Crystal record: AgInBr4 (P3m1)

The starting structure is that of CdBr2 (P6_3mc), with Cd replaced by equal parts of Ag and In in one ordered arrangement.

PBE+D3(BJ): plane-wave DFT (VASP), gave the structure
LDA: plane-wave DFT (our DFT code), relaxed for itself

Computing times, on virtual CPUs of a shared Intel Xeon (Granite Rapids) server
Method | k-points | One run
PBE+D3(BJ) (VASP) | 11×11×3 | not given
LDA (our DFT code) | 11×11×3 | 19 s on 1 CPU
r2SCAN+D4 (our DFT code) | 11×11×3 | 38 s on 1 CPU
HSEsol (our DFT code) | 6×6×2 | 4.5 min on 1 CPU
One run is the wall time to compute the 6-atom cell from scratch, at fixed geometry with those k-points, plus any analysis of its bands, orbitals and charges, which differs between methods.

A machine-learned potential finds that this structure, once disturbed, distorts and gains at least 22 meV per atom. The density of states is a broadened average over interpolated bands, and can be 20% or more from the value at the Fermi level itself. The formation energy's elemental references include the Br2 molecule.

data_AgInBr4
_symmetry_space_group_name_H-M 'P3m1'
_symmetry_Int_Tables_number 156
_cell_length_a 4.045
_cell_length_b 4.045
_cell_length_c 11.574
_cell_angle_alpha 90
_cell_angle_beta 90
_cell_angle_gamma 120
loop_
_atom_site_label
_atom_site_fract_x
_atom_site_fract_y
_atom_site_fract_z
Br1 0.3333 0.6667 0.7418
Br2 0.3333 0.6667 0.2323
Br3 0.6667 0.3333 0.0054
Br4 0 0 0.519
Ag1 0 0 0.8751
In1 0.6667 0.3333 0.3763

Property | PBE+D3(BJ) | LDA
Formation energy (eV/atom) | −0.624 | −0.701
Volume per atom (Å³) | 27.33 | 25.38
Density of states at E_F (states/eV per atom) | 0.93 | 0.73

It has no band gap in PBE+D3(BJ).